Relaxed structures: LiSc2NbO6

In LiSc2NbO6, one Li atom in 4 was replaced by Co or Pb. All runs used one cell of 40 atoms, in which the atoms and the lattice relaxed.

Co substituting for Li in LiSc2NbO6 (R3), 1 in 4, spin-polarized, relaxed in HSE06:
{"group": "R3", "cell": {"a": 10.546, "c": 14.386}, "sites": [["Co", "3a", 0, 0, 0.9715], ["Li", "9b", 0.0009, 0.4992, 0.0076], ["Nb", "3a", 0, 0, 0.4723], ["Nb", "9b", 0.1653, 0.334, 0.8063], ["O", "9b", 0.0013, 0.3271, 0.1965], ["O", "9b", 0.0099, 0.8442, 0.8652], ["O", "9b", 0.026, 0.1858, 0.7069], ["O", "9b", 0.0262, 0.6879, 0.7079], ["O", "9b", 0.1477, 0.009, 0.3731], ["O", "9b", 0.1574, 0.4714, 0.7071], ["O", "9b", 0.1586, 0.6672, 0.8633], ["O", "9b", 0.1664, 0.1595, 0.5292], ["Sc", "3a", 0, 0, 0.2693], ["Sc", "3a", 0, 0, 0.7657], ["Sc", "9b", 0.0002, 0.501, 0.2706], ["Sc", "9b", 0.0003, 0.5018, 0.7672]]}

Co substituting for Li in LiSc2NbO6 (R3), 1 in 4, spin-polarized, relaxed in PBEsol:
{"group": "R3", "cell": {"a": 10.497, "c": 14.21}, "sites": [["Co", "3a", 0, 0, 0.9702], ["Li", "9b", 0.0013, 0.4993, 0.995], ["Nb", "3a", 0, 0, 0.4736], ["Nb", "9b", 0.1655, 0.3342, 0.8072], ["O", "9b", 0.0028, 0.8246, 0.1997], ["O", "9b", 0.0043, 0.3274, 0.1991], ["O", "9b", 0.0132, 0.8512, 0.8695], ["O", "9b", 0.0242, 0.6881, 0.7085], ["O", "9b", 0.0249, 0.1874, 0.7067], ["O", "9b", 0.1481, 0.008, 0.3733], ["O", "9b", 0.1647, 0.4794, 0.707], ["O", "9b", 0.1691, 0.1596, 0.5321], ["Sc", "3a", 0, 0, 0.269], ["Sc", "3a", 0, 0, 0.7642], ["Sc", "9b", 0.0004, 0.5018, 0.7667], ["Sc", "9b", 0.1663, 0.8313, 0.6033]]}

Co substituting for Li in LiSc2NbO6 (R3), 1 in 4, spin-polarized, relaxed in r2SCAN:
{"group": "R3", "cell": {"a": 10.548, "c": 14.317}, "sites": [["Co", "3a", 0, 0, 0.9713], ["Li", "9b", 0.0012, 0.4994, 0.9985], ["Nb", "3a", 0, 0, 0.4733], ["Nb", "9b", 0.1655, 0.3339, 0.8072], ["O", "9b", 0.0016, 0.8247, 0.1987], ["O", "9b", 0.0031, 0.327, 0.1984], ["O", "9b", 0.0115, 0.8482, 0.8678], ["O", "9b", 0.0248, 0.6879, 0.7082], ["O", "9b", 0.0248, 0.1867, 0.7068], ["O", "9b", 0.1479, 0.0078, 0.3733], ["O", "9b", 0.1618, 0.4763, 0.7071], ["O", "9b", 0.1682, 0.1592, 0.5313], ["Sc", "3a", 0, 0, 0.2692], ["Sc", "3a", 0, 0, 0.7645], ["Sc", "9b", 0.0003, 0.5016, 0.7667], ["Sc", "9b", 0.1659, 0.8321, 0.6036]]}

Pb substituting for Li in LiSc2NbO6 (R3), 1 in 4, spin-polarized, relaxed in HSE06:
{"group": "R3", "cell": {"a": 10.707, "c": 14.548}, "sites": [["Li", "9b", 0.1655, 0.3359, 0.3518], ["Nb", "3a", 0, 0, 0.4628], ["Nb", "9b", 0.0011, 0.4973, 0.4729], ["O", "9b", 0.004, 0.3343, 0.8624], ["O", "9b", 0.0045, 0.836, 0.8603], ["O", "9b", 0.0278, 0.1806, 0.7061], ["O", "9b", 0.0331, 0.6868, 0.7058], ["O", "9b", 0.1352, 0.4503, 0.7072], ["O", "9b", 0.1523, 0.0085, 0.3713], ["O", "9b", 0.1683, 0.673, 0.8567], ["O", "9b", 0.1708, 0.1609, 0.5275], ["Pb", "3a", 0, 0, 0.9949], ["Sc", "3a", 0, 0, 0.2731], ["Sc", "3a", 0, 0, 0.7645], ["Sc", "9b", 0.0181, 0.5123, 0.2687], ["Sc", "9b", 0.1672, 0.8276, 0.1046]]}

Pb substituting for Li in LiSc2NbO6 (R3), 1 in 4, spin-polarized, relaxed in PBEsol:
{"group": "R3", "cell": {"a": 10.685, "c": 14.408}, "sites": [["Li", "9b", 0.1653, 0.3364, 0.3423], ["Nb", "3a", 0, 0, 0.4634], ["Nb", "9b", 0.002, 0.4976, 0.4738], ["O", "9b", 0.0023, 0.8361, 0.8617], ["O", "9b", 0.0048, 0.3376, 0.8652], ["O", "9b", 0.0273, 0.1804, 0.7062], ["O", "9b", 0.0323, 0.6858, 0.7054], ["O", "9b", 0.134, 0.4499, 0.7069], ["O", "9b", 0.1512, 0.0072, 0.3721], ["O", "9b", 0.1663, 0.6709, 0.8583], ["O", "9b", 0.1698, 0.1571, 0.5304], ["Pb", "3a", 0, 0, 0.9958], ["Sc", "3a", 0, 0, 0.2713], ["Sc", "3a", 0, 0, 0.7649], ["Sc", "9b", 0.0168, 0.5115, 0.2684], ["Sc", "9b", 0.1669, 0.8272, 0.1045]]}

Pb substituting for Li in LiSc2NbO6 (R3), 1 in 4, spin-polarized, relaxed in r2SCAN:
{"group": "R3", "cell": {"a": 10.728, "c": 14.488}, "sites": [["Li", "9b", 0.1656, 0.3367, 0.3437], ["Nb", "3a", 0, 0, 0.4635], ["Nb", "9b", 0.0014, 0.4974, 0.4738], ["O", "9b", 0.0034, 0.8363, 0.8613], ["O", "9b", 0.0048, 0.3365, 0.8646], ["O", "9b", 0.0274, 0.1805, 0.706], ["O", "9b", 0.0323, 0.686, 0.7055], ["O", "9b", 0.1349, 0.4503, 0.7073], ["O", "9b", 0.152, 0.0069, 0.3721], ["O", "9b", 0.1668, 0.6715, 0.858], ["O", "9b", 0.1709, 0.1588, 0.5296], ["Pb", "3a", 0, 0, 0.9958], ["Sc", "3a", 0, 0, 0.2731], ["Sc", "3a", 0, 0, 0.7642], ["Sc", "9b", 0.0173, 0.5121, 0.2684], ["Sc", "9b", 0.1673, 0.8275, 0.1044]]}
